Relaxed structures: CuAlTe2

In CuAlTe2, one Cu atom in 8 was replaced by Li or Ge. All runs used one cell of 32 atoms, in which the atoms and the lattice relaxed.

Li substituting for Cu in CuAlTe2 (I-42d), 1 in 8, relaxed in r2SCAN (VASP):
{"group": "I-4", "cell": {"a": 8.584, "c": 24.014}, "sites": [["Al", "4e", 0, 0, 0.2513], ["Al", "4f", 0, 0.5, 0.5006], ["Al", "8g", 0.2475, 0.7523, 0.8743], ["Cu", "2a", 0, 0, 0], ["Cu", "2c", 0, 0.5, 0.25], ["Cu", "2d", 0, 0.5, 0.75], ["Cu", "8g", 0.2476, 0.7507, 0.1257], ["Li", "2b", 0, 0, 0.5], ["Te", "8g", 0.0027, 0.7467, 0.565], ["Te", "8g", 0.0031, 0.2549, 0.3129], ["Te", "8g", 0.0041, 0.7538, 0.0622], ["Te", "8g", 0.0046, 0.252, 0.8114]]}

Li substituting for Cu in CuAlTe2 (I-42d), 1 in 8, relaxed in PBEsol (GPAW):
{"group": "I-4", "cell": {"a": 8.523, "c": 23.897}, "sites": [["Al", "4e", 0, 0, 0.2515], ["Al", "4f", 0, 0.5, 0.5005], ["Al", "8g", 0.2473, 0.7527, 0.8742], ["Cu", "2a", 0, 0, 0], ["Cu", "2c", 0, 0.5, 0.25], ["Cu", "2d", 0, 0.5, 0.75], ["Cu", "8g", 0.2473, 0.7509, 0.1258], ["Li", "2b", 0, 0, 0.5], ["Te", "8g", 0.0048, 0.7481, 0.5654], ["Te", "8g", 0.0052, 0.2573, 0.3129], ["Te", "8g", 0.0063, 0.756, 0.0622], ["Te", "8g", 0.0068, 0.254, 0.8113]]}

Li substituting for Cu in CuAlTe2 (I-42d), 1 in 8, relaxed in SOGGA (VASP):
{"group": "I-4", "cell": {"a": 8.492, "c": 23.819}, "sites": [["Al", "4e", 0, 0, 0.2515], ["Al", "4f", 0, 0.5, 0.5005], ["Al", "8g", 0.2473, 0.2473, 0.1258], ["Cu", "2a", 0, 0, 0], ["Cu", "2c", 0, 0.5, 0.25], ["Cu", "2d", 0, 0.5, 0.75], ["Cu", "8g", 0.2476, 0.751, 0.1257], ["Li", "2b", 0, 0, 0.5], ["Te", "8g", 0.0052, 0.749, 0.5652], ["Te", "8g", 0.0057, 0.2578, 0.3129], ["Te", "8g", 0.0069, 0.7565, 0.0622], ["Te", "8g", 0.0073, 0.2545, 0.8113]]}

Ge substituting for Cu in CuAlTe2 (I-42d), 1 in 8, relaxed in r2SCAN (VASP):
{"group": "I-4", "cell": {"a": 8.635, "c": 24.172}, "sites": [["Al", "4e", 0, 0, 0.2535], ["Al", "4f", 0, 0.5, 0.0007], ["Al", "8g", 0.244, 0.2451, 0.1273], ["Cu", "2a", 0, 0, 0], ["Cu", "2c", 0, 0.5, 0.25], ["Cu", "2d", 0, 0.5, 0.75], ["Cu", "8g", 0.2385, 0.7521, 0.1276], ["Ge", "2b", 0, 0, 0.5], ["Te", "8g", 0.0025, 0.755, 0.0618], ["Te", "8g", 0.0026, 0.2573, 0.3135], ["Te", "8g", 0.0052, 0.2496, 0.8097], ["Te", "8g", 0.006, 0.7317, 0.5703]]}

Ge substituting for Cu in CuAlTe2 (I-42d), 1 in 8, relaxed in PBEsol (GPAW):
{"group": "I-4", "cell": {"a": 8.571, "c": 24.066}, "sites": [["Al", "4e", 0, 0, 0.2535], ["Al", "4f", 0, 0.5, 0.0016], ["Al", "8g", 0.2433, 0.2451, 0.1276], ["Cu", "2a", 0, 0, 0], ["Cu", "2c", 0, 0.5, 0.25], ["Cu", "2d", 0, 0.5, 0.75], ["Cu", "8g", 0.2388, 0.7523, 0.1276], ["Ge", "2b", 0, 0, 0.5], ["Te", "8g", 0.0052, 0.7582, 0.062], ["Te", "8g", 0.0054, 0.2595, 0.3133], ["Te", "8g", 0.0078, 0.252, 0.8096], ["Te", "8g", 0.008, 0.733, 0.5704]]}

Ge substituting for Cu in CuAlTe2 (I-42d), 1 in 8, relaxed in SOGGA (VASP):
{"group": "I-4", "cell": {"a": 8.536, "c": 23.986}, "sites": [["Al", "4e", 0, 0, 0.2539], ["Al", "4f", 0, 0.5, 0.0014], ["Al", "8g", 0.2434, 0.2447, 0.1276], ["Cu", "2a", 0, 0, 0], ["Cu", "2c", 0, 0.5, 0.25], ["Cu", "2d", 0, 0.5, 0.75], ["Cu", "8g", 0.238, 0.7524, 0.1276], ["Ge", "2b", 0, 0, 0.5], ["Te", "8g", 0.0052, 0.7585, 0.0619], ["Te", "8g", 0.0053, 0.2605, 0.3135], ["Te", "8g", 0.0081, 0.2521, 0.8095], ["Te", "8g", 0.0088, 0.733, 0.5706]]}
